Relaxed structures: V5Si3

In V5Si3, one Si atom in 12 was replaced by As or Sb. All runs used one cell of 32 atoms, in which the atoms and the lattice relaxed.

V5Si3 (P63/mcm), spin-polarized, relaxed in r2SCAN+rVV10:
{"group": "P6_3/mcm", "cell": {"a": 7.091, "c": 4.791}, "sites": [["Si", "6g", 0, 0.3957, 0.25], ["V", "4d", "1/3", "2/3", 0], ["V", "6g", 0, 0.2454, 0.75]]}

As substituting for Si in V5Si3 (P63/mcm), 1 in 12, spin-polarized, relaxed in r2SCAN:
{"group": "Amm2", "cell": {"a": 9.624, "b": 12.315, "c": 7.119}, "sites": [["As", "2b", 0.5, 0, 0.6133], ["Si", "2a", 0, 0, 0.6019], ["Si", "4c", 0.2438, 0, 0.3916], ["Si", "4d", 0, 0.1976, 0.1973], ["Si", "4e", 0.5, 0.1981, 0.199], ["Si", "8f", 0.2498, 0.1976, 0.8024], ["V", "2a", 0, 0, 0.2423], ["V", "2b", 0.5, 0, 0.2489], ["V", "4c", 0.2459, 0, 0.7524], ["V", "4d", 0, 0.1228, 0.8759], ["V", "4e", 0.5, 0.1259, 0.8817], ["V", "8f", 0.1249, 0.1673, 0.4999], ["V", "8f", 0.2507, 0.1239, 0.1226], ["V", "8f", 0.3741, 0.1664, 0.4996]]}

As substituting for Si in V5Si3 (P63/mcm), 1 in 12, spin-polarized, relaxed in PBEsol:
{"group": "Amm2", "cell": {"a": 9.584, "b": 12.289, "c": 7.01}, "sites": [["As", "2b", 0.5, 0, 0.6185], ["Si", "2a", 0, 0, 0.5917], ["Si", "4c", 0.2435, 0, 0.3939], ["Si", "4d", 0, 0.1963, 0.1925], ["Si", "4e", 0.5, 0.2001, 0.203], ["Si", "8f", 0.251, 0.1985, 0.8018], ["V", "2a", 0, 0, 0.223], ["V", "2b", 0.5, 0, 0.2512], ["V", "4c", 0.2324, 0, 0.7693], ["V", "4d", 0, 0.1237, 0.8668], ["V", "4e", 0.5, 0.1248, 0.8881], ["V", "8f", 0.125, 0.1673, 0.498], ["V", "8f", 0.2571, 0.1228, 0.1213], ["V", "8f", 0.3741, 0.165, 0.501]]}

As substituting for Si in V5Si3 (P63/mcm), 1 in 12, spin-polarized, relaxed in r2SCAN+rVV10:
{"group": "Amm2", "cell": {"a": 9.601, "b": 12.29, "c": 7.104}, "sites": [["As", "2b", 0.5, 0, 0.6128], ["Si", "2a", 0, 0, 0.6017], ["Si", "4c", 0.2439, 0, 0.3919], ["Si", "4d", 0, 0.1977, 0.1974], ["Si", "4e", 0.5, 0.1983, 0.1991], ["Si", "8f", 0.2499, 0.1978, 0.8023], ["V", "2a", 0, 0, 0.2418], ["V", "2b", 0.5, 0, 0.2478], ["V", "4c", 0.246, 0, 0.7534], ["V", "4d", 0, 0.1225, 0.8761], ["V", "4e", 0.5, 0.1255, 0.8819], ["V", "8f", 0.1249, 0.1673, 0.5], ["V", "8f", 0.2507, 0.1234, 0.1222], ["V", "8f", 0.3741, 0.1663, 0.4996]]}

Sb substituting for Si in V5Si3 (P63/mcm), 1 in 12, spin-polarized, relaxed in r2SCAN (doubtful):
{"group": "Amm2", "cell": {"a": 9.672, "b": 12.533, "c": 7.077}, "sites": [["Sb", "2b", 0.5, 0, 0.6156], ["Si", "2a", 0, 0, 0.5851], ["Si", "4c", 0.2436, 0, 0.3929], ["Si", "4d", 0, 0.1971, 0.1917], ["Si", "4e", 0.5, 0.2053, 0.2099], ["Si", "8f", 0.2501, 0.1953, 0.8026], ["V", "2a", 0, 0, 0.211], ["V", "2b", 0.5, 0, 0.212], ["V", "4c", 0.2262, 0, 0.7724], ["V", "4d", 0, 0.1229, 0.8652], ["V", "4e", 0.5, 0.1244, 0.9063], ["V", "8f", 0.1248, 0.1678, 0.4963], ["V", "8f", 0.2577, 0.1281, 0.1283], ["V", "8f", 0.37, 0.1692, 0.4977]]}

Sb substituting for Si in V5Si3 (P63/mcm), 1 in 12, spin-polarized, relaxed in PBEsol:
{"group": "Amm2", "cell": {"a": 9.616, "b": 12.431, "c": 7.032}, "sites": [["Sb", "2b", 0.5, 0, 0.6136], ["Si", "2a", 0, 0, 0.587], ["Si", "4c", 0.2433, 0, 0.3921], ["Si", "4d", 0, 0.1975, 0.1925], ["Si", "4e", 0.5, 0.2045, 0.2096], ["Si", "8f", 0.249, 0.1954, 0.8032], ["V", "2a", 0, 0, 0.2109], ["V", "2b", 0.5, 0, 0.2092], ["V", "4c", 0.2268, 0, 0.7705], ["V", "4d", 0, 0.1217, 0.8678], ["V", "4e", 0.5, 0.124, 0.9048], ["V", "8f", 0.1248, 0.1673, 0.4969], ["V", "8f", 0.2574, 0.1277, 0.1276], ["V", "8f", 0.3699, 0.1698, 0.4985]]}

Sb substituting for Si in V5Si3 (P63/mcm), 1 in 12, spin-polarized, relaxed in r2SCAN+rVV10 (doubtful):
{"group": "Amm2", "cell": {"a": 9.645, "b": 12.503, "c": 7.059}, "sites": [["Sb", "2b", 0.5, 0, 0.615], ["Si", "2a", 0, 0, 0.5852], ["Si", "4c", 0.2435, 0, 0.3932], ["Si", "4d", 0, 0.1973, 0.192], ["Si", "4e", 0.5, 0.2052, 0.2097], ["Si", "8f", 0.25, 0.1954, 0.8026], ["V", "2a", 0, 0, 0.2095], ["V", "2b", 0.5, 0, 0.2109], ["V", "4c", 0.2263, 0, 0.7735], ["V", "4d", 0, 0.1226, 0.8659], ["V", "4e", 0.5, 0.1243, 0.9057], ["V", "8f", 0.1248, 0.1677, 0.4965], ["V", "8f", 0.2575, 0.1277, 0.1279], ["V", "8f", 0.37, 0.1693, 0.4978]]}
